Computed properties of K3TaSb2O9 (P-3m1)

This crystal was built from NaTaO3 (Pm-3m) by replacing 66.7% of the Ta by Sb in an ordered pattern, then replacing Na by K.

How was it computed?
The geometry is from LDA (Quantum ESPRESSO, 80 Ry cutoff) under symmetry constraints. Single-point runs followed with the hybrid PBE0@PBE (GPAW). Values from the machine-learned potential MACE-MPA-0+D3(BJ) follow a separate relaxation.

Computing times, on virtual CPUs of a shared server
Method | k-points | One run
LDA (Quantum ESPRESSO) | 5×5×4 | 3.8 min on 4 CPUs
r2SCAN (VASP) | 5×5×4 | not given
PBE0@PBE (GPAW) | 3×3×2 | not given
MACE-MPA-0+D3(BJ) | n/a | under 1 s on 1 CPU
One run is the wall time to compute the 15-atom cell from scratch, at fixed geometry with those k-points, plus any analysis of its bands, orbitals and charges, which differs between methods.

Where are the atoms?
data_K3TaSb2O9
_symmetry_space_group_name_H-M 'P-3m1'
_symmetry_Int_Tables_number 164
_cell_length_a 5.563
_cell_length_b 5.563
_cell_length_c 6.813
_cell_angle_alpha 90
_cell_angle_beta 90
_cell_angle_gamma 120
loop_
_atom_site_label
_atom_site_fract_x
_atom_site_fract_y
_atom_site_fract_z
O1 0.3323 0.1662 0.1656
O2 0 0.5 0.5
K1 0.3333 0.6667 0.1678
K2 0 0 0.5
Sb1 0.6667 0.3333 0.3326
Ta1 0 0 0

Ta has 6 O at 1.96 Å; Sb has 6 O at 1.97 Å.

What is known of its stability?
At 0 K, MACE-MPA-0+D3(BJ) finds no imaginary vibration at the zone centre.

What does the calculation predict?
Method | Band gap (eV) | Formation energy (eV/atom) | Volume per atom (Å³) | Bulk modulus (GPa)
LDA | 1.47 | −2.265 | 12.17 | n/a
PBE0@PBE | 4.12 | n/a | n/a | n/a
MACE-MPA-0+D3(BJ) | n/a | −2.171 | 12.80 | 158

In LDA the gap is indirect; the valence edge is mainly O p; the conduction edge is mainly Sb s and O s. Local-orbital PBE in the program SIESTA disagrees on the band gap, giving 0.24 eV.